Relaxed structures: Ga3Al2As4Sb

One point defect at a time was put into Ga3Al2As4Sb: Al vacancy (next to 4 As); Ga vacancy (site 1 of 3); Sb-on-As antisite (site 4 of 4). The perfect cell has 30 atoms. Its lattice was held, and the atoms relaxed.

Ga3Al2As4Sb (R3m), relaxed in PBEsol (VASP):
{"group": "R3m", "cell": {"a": 4.074, "c": 49.956}, "sites": [["Al", "3a", 0, 0, 0.0033], ["Al", "3a", 0, 0, 0.4019], ["As", "3a", 0, 0, 0.1493], ["As", "3a", 0, 0, 0.3525], ["As", "3a", 0, 0, 0.5475], ["As", "3a", 0, 0, 0.7509], ["Ga", "3a", 0, 0, 0.1984], ["Ga", "3a", 0, 0, 0.5963], ["Ga", "3a", 0, 0, 0.8002], ["Sb", "3a", 0, 0, 0.9501]]}

A neutral Al vacancy (next to 4 As) in Ga3Al2As4Sb (R3m), 30-atom cell, relaxed in PBEsol (VASP):
29
Lattice="0 7.057 0 6.1115 3.5285 0 -2.0372 -1.1762 -16.6519" pbc="T T T"
Al 0.063 2.303 -16.355
Al 2.026 5.96 -16.355
Al 3.99 2.304 -16.348
As -0.009 4.697 -15.682
As 4.063 4.7 -15.682
As 2.023 1.168 -15.382
Al 0.005 4.702 -13.191
Al 4.074 4.71 -13.191
As 0.151 0.087 -12.539
As 2.044 3.352 -12.532
As 3.925 7.151 -12.532
Ga 0.016 0.009 -10.1
Ga 2.043 3.525 -10.098
Ga 4.074 7.064 -10.098
As 0.009 2.354 -9.249
As 4.077 2.354 -9.247
As 2.043 5.888 -9.249
Ga -0.002 2.357 -6.797
Ga 4.084 2.358 -6.793
Ga 2.04 5.877 -6.797
As 2.039 1.177 -5.983
As 0.005 4.705 -5.97
As 4.077 4.709 -5.97
Ga 2.034 1.174 -3.545
Ga 0 4.704 -3.531
Ga 4.074 4.705 -3.531
Sb -0.004 -0.003 -2.421
Sb 2.043 3.521 -2.424
Sb 4.071 7.066 -2.424

A neutral Ga vacancy (site 1 of 3) in Ga3Al2As4Sb (R3m), 30-atom cell, relaxed in PBEsol (VASP):
29
Lattice="0 7.057 0 6.1115 3.5285 0 -2.0372 -1.1762 -16.6519" pbc="T T T"
Al -0.01 2.371 -16.567
Al -2.026 5.863 -16.567
Al 2.071 5.901 -16.57
As 2.032 1.19 -15.746
As 0.026 4.72 -15.744
As 4.084 4.694 -15.746
Al 2.03 1.181 -13.257
Al 0.011 4.711 -13.252
Al 4.075 4.696 -13.257
As 4.073 7.056 -12.466
As 0.001 0.003 -12.442
As 2.04 3.528 -12.442
Ga -0.006 -0.003 -9.957
Ga 2.031 3.525 -9.957
Ga 4.068 7.053 -9.97
As -0.008 2.356 -9.159
As 2.024 5.873 -9.152
As 4.073 9.4 -9.159
Ga -0.014 2.418 -6.668
Ga 1.965 5.839 -6.653
Ga 4.125 9.364 -6.668
As 2.023 1.172 -5.933
As 4.064 4.695 -5.933
As -0.02 4.693 -5.684
Ga 2.042 1.19 -3.468
Ga 4.089 4.702 -3.468
Sb 1.688 3.748 -2.609
Sb 0.016 6.645 -2.609
Sb 4.438 7.267 -2.629

A neutral Sb-on-As antisite (site 4 of 4) in Ga3Al2As4Sb (R3m), 30-atom cell, relaxed in PBEsol (VASP):
30
Lattice="0 7.057 0 6.1115 3.5285 0 -2.0372 -1.1762 -16.6519" pbc="T T T"
Al -1.918 -1.107 -16.547
Al -0.12 2.423 -16.546
Al 2.038 5.742 -16.546
Sb 2.037 1.176 -15.723
As 0 4.705 -15.68
As 4.075 4.704 -15.68
Al -0.001 4.705 -13.211
Al 4.074 4.704 -13.211
Al 2.038 1.176 -13.105
As -0.013 -0.008 -12.409
As 2.036 3.546 -12.409
As 4.089 7.047 -12.409
Ga -0.011 -0.006 -9.959
Ga 2.035 3.545 -9.959
Ga 4.087 7.047 -9.959
As 0.008 2.348 -9.178
As 4.066 2.348 -9.192
As 2.037 5.89 -9.178
Ga 4.071 2.35 -6.753
Ga 0.003 2.351 -6.732
Ga 2.037 5.884 -6.732
As 2.044 1.18 -5.961
As -0.007 4.709 -5.971
As 4.074 4.697 -5.971
Ga 2.045 1.181 -3.533
Ga -0.008 4.709 -3.542
Ga 4.074 4.696 -3.542
Sb 0.013 0.008 -2.537
Sb 2.022 3.539 -2.536
Sb 4.076 7.039 -2.536

A neutral Sb-on-As antisite (site 4 of 4) in Ga3Al2As4Sb (R3m), 30-atom cell, relaxed in PBE (CP2K):
30
Lattice="0 7.1653 0 6.2054 3.5827 0 -2.0685 -1.1942 -16.8979" pbc="T T T"
Al -1.955 -1.129 -16.774
Al -0.12 2.46 -16.776
Al 2.071 5.831 -16.776
Sb 2.063 1.191 -15.952
As -0.001 4.779 -15.92
As 4.138 4.775 -15.92
Al -0.003 4.776 -13.422
Al 4.134 4.775 -13.422
Al 2.064 1.192 -13.309
As -0.019 -0.011 -12.616
As 2.066 3.597 -12.619
As 4.148 7.156 -12.619
Ga -0.025 -0.014 -10.124
Ga 2.077 3.599 -10.126
Ga 4.155 7.164 -10.126
As 0.011 2.382 -9.326
As 4.124 2.381 -9.32
As 2.068 5.984 -9.326
Ga -0.004 2.377 -6.835
Ga 4.11 2.373 -6.832
Ga 2.056 5.974 -6.835
As -0.016 4.774 -6.06
As 4.126 4.765 -6.06
As 2.059 1.189 -6.013
Ga 0.019 4.789 -3.597
Ga 4.157 4.787 -3.597
Ga 2.09 1.207 -3.535
Sb 0.015 0.009 -2.55
Sb 2.074 3.612 -2.551
Sb 4.165 7.156 -2.551
